Relaxed structures: NiSn6Bi

Films of NiSn6Bi with (110) faces were cut to different thicknesses. Each has the bulk's composition, and bare surfaces. Indices refer to the conventional cell of the ordered crystal (C2/m). The in-plane lattice was held at the bulk's, and all atoms relaxed.

NiSn6Bi (C2/m), relaxed in PBEsol:
{"group": "C2/m", "cell": {"a": 13.814, "b": 9.26, "c": 9.558, "beta": 132.43}, "sites": [["Bi", "4f", 0.25, 0.25, 0.5], ["Ni", "4e", 0.25, 0.25, 0], ["Sn", "4i", 0.0917, 0, 0.226], ["Sn", "4i", 0.2081, 0, 0.0556], ["Sn", "8j", 0.0326, 0.3392, 0.8804], ["Sn", "8j", 0.1388, 0.1586, 0.6762]]}

NiSn6Bi (C2/m), relaxed in r2SCAN+rVV10:
{"group": "C2/m", "cell": {"a": 13.853, "b": 9.336, "c": 9.606, "beta": 132.92}, "sites": [["Bi", "4f", 0.25, 0.25, 0.5], ["Ni", "4e", 0.25, 0.25, 0], ["Sn", "4i", 0.0967, 0, 0.228], ["Sn", "4i", 0.2037, 0, 0.0484], ["Sn", "8j", 0.0335, 0.342, 0.8822], ["Sn", "8j", 0.1396, 0.1576, 0.6763]]}

The (110) surface of NiSn6Bi (C2/m), 3.4 Å film, relaxed in r2SCAN:
8
Lattice="8.4032 0.0369 0 -2.9545 7.9647 0 0 0 15.8533" pbc="T T F"
Sn 1.23 2.248 7.385
Bi 3.719 0.488 7.927
Sn 4.036 3.828 7.862
Ni 6.443 4.489 7.927
Sn -2.178 6.942 7.864
Sn 6.661 1.999 7.99
Sn 0.447 5.113 7.991
Sn 3.253 6.693 8.468

The (110) surface of NiSn6Bi (C2/m), 3.4 Å film, relaxed in PBEsol:
8
Lattice="8.3153 -0.0001 0 -2.9584 7.916 0 0 0 15.8533" pbc="T T F"
Sn 1.206 2.211 7.382
Sn 3.943 3.783 7.825
Sn -2.173 6.92 7.842
Bi 3.678 0.468 7.927
Ni 6.356 4.426 7.927
Sn 6.57 1.932 8.011
Sn 0.454 5.07 8.028
Sn 3.191 6.642 8.472

The (110) surface of NiSn6Bi (C2/m), 3.4 Å film, relaxed in r2SCAN+rVV10:
8
Lattice="8.353 0.0227 0 -2.95 7.9197 0 0 0 15.8533" pbc="T T F"
Sn 1.214 2.235 7.368
Sn 3.992 3.791 7.84
Sn -2.173 6.917 7.85
Bi 3.696 0.479 7.927
Ni 6.397 4.45 7.927
Sn 6.614 1.961 8.003
Sn 0.449 5.087 8.013
Sn 3.227 6.643 8.486

The (110) surface of NiSn6Bi (C2/m), 10.3 Å film, relaxed in r2SCAN:
24
Lattice="8.4032 0.0369 0 -2.9545 7.9647 0 0 0 22.7082" pbc="T T F"
Sn 1.637 2.935 6.931
Sn 4.136 4.73 7.028
Sn 6.985 2.299 7.349
Bi 3.662 0.853 7.91
Ni 6.345 4.648 8.092
Sn -1.662 7 8.343
Sn 2.129 6.125 8.632
Sn 0.098 4.159 9.332
Sn 8.05 0.941 9.812
Sn 4.892 4.324 10.082
Sn 2.947 2.16 10.522
Ni 0.638 2.705 11.354
Bi 3.362 6.706 11.354
Sn 6.732 3.287 12.186
Sn 4.787 1.123 12.626
Sn 1.629 4.505 12.897
Sn 1.178 1.251 13.376
Sn 4.595 7.287 14.077
Sn -0.017 6.375 14.365
Ni 3.334 0.799 14.616
Bi 6.017 4.594 14.799
Sn 2.694 3.148 15.359
Sn 5.543 0.717 15.681
Sn -0.362 2.475 15.777

The (110) surface of NiSn6Bi (C2/m), 10.3 Å film, relaxed in PBEsol:
24
Lattice="8.3153 -0.0001 0 -2.9584 7.916 0 0 0 22.7082" pbc="T T F"
Sn 1.354 2.735 7.052
Sn 3.9 4.381 7.198
Sn 6.602 2.12 7.48
Bi 3.614 0.76 7.855
Ni 6.181 4.534 8.085
Sn -1.851 6.947 8.24
Sn 2.021 6.05 8.675
Sn -0.041 4.164 9.415
Sn 7.928 0.904 9.853
Sn 4.972 4.33 10.241
Sn 2.866 2.258 10.336
Ni 0.619 2.681 11.354
Bi 3.298 6.639 11.354
Sn 6.688 3.104 12.372
Sn 4.582 1.032 12.467
Sn 1.626 4.459 12.856
Sn 1.28 1.198 13.293
Sn 4.574 7.228 14.033
Sn 0.132 6.332 14.469
Ni 3.373 0.829 14.623
Bi 5.94 4.602 14.853
Sn 2.952 3.242 15.228
Sn 5.654 0.981 15.51
Sn -0.115 2.628 15.657

The (110) surface of NiSn6Bi (C2/m), 10.3 Å film, relaxed in r2SCAN+rVV10:
24
Lattice="8.353 0.0227 0 -2.95 7.9197 0 0 0 22.7082" pbc="T T F"
Sn 1.586 2.912 6.944
Sn 4.087 4.689 7.043
Sn 6.879 2.23 7.387
Bi 3.653 0.863 7.908
Ni 6.298 4.596 8.091
Sn -1.669 6.957 8.351
Sn 2.101 6.107 8.64
Sn 0.089 4.14 9.343
Sn 7.995 0.914 9.831
Sn 4.865 4.293 10.09
Sn 2.928 2.134 10.522
Ni 0.63 2.687 11.354
Bi 3.331 6.658 11.354
Sn 6.684 3.263 12.186
Sn 4.747 1.104 12.618
Sn 1.617 4.482 12.877
Sn 1.17 1.235 13.365
Sn 4.561 7.21 14.068
Sn -0.022 6.337 14.357
Ni 3.314 0.801 14.618
Bi 5.959 4.534 14.8
Sn 2.733 3.166 15.321
Sn 5.525 0.708 15.665
Sn -0.327 2.462 15.764

The (110) surface of NiSn6Bi (C2/m), 17.1 Å film, relaxed in r2SCAN:
40
Lattice="8.4032 0.0369 0 -2.9545 7.9647 0 0 0 29.5631" pbc="T T F"
Sn 1.578 3.178 6.931
Sn 4.068 4.946 6.963
Sn 7.014 2.517 7.301
Bi 3.59 1.035 7.819
Ni 6.246 4.801 8.115
Sn -1.685 7.146 8.327
Sn 2.009 6.291 8.544
Sn 0.007 4.347 9.377
Sn -0.378 1.076 9.791
Sn 4.778 4.392 10.066
Sn 2.876 2.194 10.485
Bi 3.282 6.861 11.237
Ni 0.58 2.841 11.361
Sn 6.62 3.284 12.152
Sn 4.583 1.167 12.654
Sn 1.631 4.683 12.738
Sn 1.094 1.413 13.437
Sn 4.389 7.483 14.023
Sn 0.261 6.404 14.664
Ni 3.236 0.958 14.782
Bi 5.96 4.959 14.782
Sn 3.256 3.476 14.899
Sn -0.872 2.398 15.54
Sn 5.378 0.503 16.126
Sn 1.886 5.198 16.825
Sn 1.889 0.749 16.909
Sn 5.3 6.634 17.411
Ni 2.937 7.039 18.202
Bi 0.235 3.02 18.326
Sn 0.641 7.687 19.078
Sn -1.261 5.488 19.497
Sn 6.85 0.84 19.772
Sn 3.51 5.533 20.186
Sn 1.508 3.589 21.019
Sn 5.202 2.735 21.236
Ni 5.674 5.116 21.448
Bi 2.882 0.881 21.744
Sn 4.906 7.401 22.262
Sn -0.551 4.935 22.6
Sn 1.939 6.703 22.632

The (110) surface of NiSn6Bi (C2/m), 17.1 Å film, relaxed in PBEsol:
40
Lattice="8.3153 -0.0001 0 -2.9584 7.916 0 0 0 29.5631" pbc="T T F"
Sn 1.394 3.007 7.068
Sn 3.925 4.66 7.15
Sn 6.718 2.343 7.422
Bi 3.645 1.024 7.827
Ni 6.162 4.688 8.16
Sn -1.703 7.079 8.272
Sn 1.925 6.237 8.587
Sn -0.051 4.305 9.471
Sn -0.329 1.043 9.81
Sn 4.848 4.414 10.24
Sn 2.893 2.213 10.462
Bi 3.224 6.818 11.245
Ni 0.62 2.781 11.374
Sn 6.634 3.166 12.279
Sn 4.535 1.124 12.67
Sn 1.633 4.631 12.731
Sn 1.121 1.306 13.379
Sn 4.252 7.398 14.083
Sn 0.241 6.352 14.644
Ni 3.198 0.936 14.782
Bi 5.876 4.894 14.782
Sn 3.196 3.436 14.919
Sn -0.814 2.391 15.48
Sn 5.275 0.567 16.184
Sn 1.804 5.157 16.832
Sn 1.861 0.749 16.893
Sn 5.119 6.623 17.284
Ni 2.817 7.007 18.189
Bi 0.213 2.971 18.318
Sn 0.544 7.576 19.101
Sn -1.41 5.374 19.323
Sn 6.724 0.83 19.753
Sn 3.488 5.484 20.092
Sn 1.513 3.552 20.976
Sn 5.14 2.71 21.291
Ni 5.591 5.101 21.403
Bi 2.75 0.849 21.736
Sn 5.034 7.446 22.141
Sn -0.488 5.128 22.413
Sn 2.043 6.782 22.495

The (110) surface of NiSn6Bi (C2/m), 17.1 Å film, relaxed in r2SCAN+rVV10:
40
Lattice="8.353 0.0227 0 -2.95 7.9197 0 0 0 29.5631" pbc="T T F"
Sn 1.566 3.171 6.968
Sn 4.058 4.927 6.979
Sn 6.949 2.473 7.338
Bi 3.606 1.048 7.838
Ni 6.222 4.767 8.137
Sn -1.666 7.12 8.361
Sn 2.011 6.267 8.566
Sn 0.016 4.332 9.408
Sn -0.383 1.068 9.817
Sn 4.764 4.366 10.086
Sn 2.87 2.171 10.5
Bi 3.265 6.813 11.26
Ni 0.585 2.82 11.374
Sn 6.587 3.263 12.169
Sn 4.566 1.15 12.665
Sn 1.621 4.652 12.748
Sn 1.094 1.377 13.423
Sn 4.334 7.425 14.045
Sn 0.248 6.363 14.658
Ni 3.215 0.947 14.782
Bi 5.916 4.918 14.782
Sn 3.232 3.45 14.905
Sn -0.854 2.388 15.518
Sn 5.336 0.516 16.14
Sn 1.859 5.161 16.815
Sn 1.864 0.744 16.898
Sn 5.245 6.573 17.394
Ni 2.895 6.992 18.189
Bi 0.215 3 18.303
Sn 0.61 7.642 19.063
Sn -1.284 5.447 19.477
Sn 6.813 0.825 19.746
Sn 3.464 5.481 20.155
Sn 1.469 3.546 20.997
Sn 5.146 2.693 21.202
Ni 5.61 5.069 21.426
Bi 2.823 0.846 21.726
Sn 4.884 7.363 22.225
Sn -0.578 4.886 22.584
Sn 1.914 6.642 22.595
